Relaxed structures: ScRhPtAu

In ScRhPtAu, every Sc atom was replaced by Mg, Zr or Lu. Each began in the structure of ScRhPtAu, and the atoms and the lattice relaxed within its symmetry.

ScRhPtAu (Pmmm), relaxed in SCAN+rVV10 (VASP):
{"group": "Pmmm", "cell": {"a": 3.857, "b": 3.977, "c": 4.031}, "sites": [["Au", "1g", 0, 0.5, 0.5], ["Pt", "1d", 0.5, 0, 0.5], ["Rh", "1f", 0.5, 0.5, 0], ["Sc", "1a", 0, 0, 0]]}

ScRhPtAu (Pmmm), relaxed in HISS (our DFT code):
{"group": "Pmmm", "cell": {"a": 3.862, "b": 4.017, "c": 4.084}, "sites": [["Au", "1g", 0, 0.5, 0.5], ["Pt", "1d", 0.5, 0, 0.5], ["Rh", "1f", 0.5, 0.5, 0], ["Sc", "1a", 0, 0, 0]]}

ScRhPtAu (Pmmm), relaxed in HSE06 (our DFT code):
{"group": "Pmmm", "cell": {"a": 3.876, "b": 4.027, "c": 4.082}, "sites": [["Au", "1g", 0, 0.5, 0.5], ["Pt", "1d", 0.5, 0, 0.5], ["Rh", "1f", 0.5, 0.5, 0], ["Sc", "1a", 0, 0, 0]]}

MgRhPtAu (Pmmm), relaxed in PBEsol (our DFT code):
{"group": "Pmmm", "cell": {"a": 3.885, "b": 3.94, "c": 3.971}, "sites": [["Au", "1g", 0, 0.5, 0.5], ["Mg", "1a", 0, 0, 0], ["Pt", "1f", 0.5, 0.5, 0], ["Rh", "1d", 0.5, 0, 0.5]]}

MgRhPtAu (Pmmm), relaxed in SCAN+rVV10 (VASP):
{"group": "Pmmm", "cell": {"a": 3.836, "b": 3.93, "c": 3.94}, "sites": [["Au", "1g", 0, 0.5, 0.5], ["Mg", "1a", 0, 0, 0], ["Pt", "1d", 0.5, 0, 0.5], ["Rh", "1f", 0.5, 0.5, 0]]}

MgRhPtAu (Pmmm), relaxed in HSE06 (our DFT code):
{"group": "Pmmm", "cell": {"a": 3.871, "b": 3.956, "c": 4.02}, "sites": [["Au", "1g", 0, 0.5, 0.5], ["Mg", "1a", 0, 0, 0], ["Pt", "1f", 0.5, 0.5, 0], ["Rh", "1d", 0.5, 0, 0.5]]}

ZrRhPtAu (Pmmm), relaxed in PBEsol (our DFT code):
{"group": "Pmmm", "cell": {"a": 3.83, "b": 4.025, "c": 4.164}, "sites": [["Au", "1g", 0, 0.5, 0.5], ["Pt", "1d", 0.5, 0, 0.5], ["Rh", "1f", 0.5, 0.5, 0], ["Zr", "1a", 0, 0, 0]]}

ZrRhPtAu (Pmmm), relaxed in SCAN+rVV10 (VASP):
{"group": "Pmmm", "cell": {"a": 3.826, "b": 4.011, "c": 4.146}, "sites": [["Au", "1g", 0, 0.5, 0.5], ["Pt", "1d", 0.5, 0, 0.5], ["Rh", "1f", 0.5, 0.5, 0], ["Zr", "1a", 0, 0, 0]]}

ZrRhPtAu (Pmmm), relaxed in HSE06 (our DFT code):
{"group": "Pmmm", "cell": {"a": 3.819, "b": 4.037, "c": 4.211}, "sites": [["Au", "1g", 0, 0.5, 0.5], ["Pt", "1d", 0.5, 0, 0.5], ["Rh", "1f", 0.5, 0.5, 0], ["Zr", "1a", 0, 0, 0]]}

LuRhPtAu (Pmmm), relaxed in PBEsol (our DFT code):
{"group": "Pmmm", "cell": {"a": 3.934, "b": 4.072, "c": 4.12}, "sites": [["Au", "1g", 0, 0.5, 0.5], ["Lu", "1a", 0, 0, 0], ["Pt", "1d", 0.5, 0, 0.5], ["Rh", "1f", 0.5, 0.5, 0]]}

LuRhPtAu (Pmmm), relaxed in SCAN+rVV10 (VASP):
{"group": "Pmmm", "cell": {"a": 3.925, "b": 4.039, "c": 4.113}, "sites": [["Au", "1g", 0, 0.5, 0.5], ["Lu", "1a", 0, 0, 0], ["Pt", "1d", 0.5, 0, 0.5], ["Rh", "1f", 0.5, 0.5, 0]]}

LuRhPtAu (Pmmm), relaxed in HISS (our DFT code):
{"group": "Pmmm", "cell": {"a": 3.934, "b": 4.083, "c": 4.186}, "sites": [["Au", "1g", 0, 0.5, 0.5], ["Lu", "1a", 0, 0, 0], ["Pt", "1d", 0.5, 0, 0.5], ["Rh", "1f", 0.5, 0.5, 0]]}

LuRhPtAu (Pmmm), relaxed in HSE06 (our DFT code):
{"group": "Pmmm", "cell": {"a": 3.948, "b": 4.097, "c": 4.183}, "sites": [["Au", "1g", 0, 0.5, 0.5], ["Lu", "1a", 0, 0, 0], ["Pt", "1d", 0.5, 0, 0.5], ["Rh", "1f", 0.5, 0.5, 0]]}

LuRhPtAu (Pmmm), held on the lattice of ScRhPtAu, relaxed in r2SCAN (our DFT code):
{"group": "Pmmm", "cell": {"a": 3.894, "b": 4.032, "c": 4.068}, "sites": [["Au", "1g", 0, 0.5, 0.5], ["Lu", "1a", 0, 0, 0], ["Pt", "1d", 0.5, 0, 0.5], ["Rh", "1f", 0.5, 0.5, 0]]}

LuRhPtAu (Pmmm), held on the lattice of ScRhPtAu, relaxed in PBEsol (our DFT code):
{"group": "Pmmm", "cell": {"a": 3.872, "b": 3.997, "c": 4.036}, "sites": [["Au", "1g", 0, 0.5, 0.5], ["Lu", "1a", 0, 0, 0], ["Pt", "1d", 0.5, 0, 0.5], ["Rh", "1f", 0.5, 0.5, 0]]}

LuRhPtAu (Pmmm), held on the lattice of ScRhPtAu, relaxed in SCAN+rVV10 (VASP):
{"group": "Pmmm", "cell": {"a": 3.857, "b": 3.976, "c": 4.032}, "sites": [["Au", "1g", 0, 0.5, 0.5], ["Lu", "1a", 0, 0, 0], ["Pt", "1d", 0.5, 0, 0.5], ["Rh", "1f", 0.5, 0.5, 0]]}

LuRhPtAu (Pmmm), held on the lattice of ScRhPtAu, relaxed in HSE06 (our DFT code):
{"group": "Pmmm", "cell": {"a": 3.876, "b": 4.027, "c": 4.082}, "sites": [["Au", "1g", 0, 0.5, 0.5], ["Lu", "1a", 0, 0, 0], ["Pt", "1d", 0.5, 0, 0.5], ["Rh", "1f", 0.5, 0.5, 0]]}
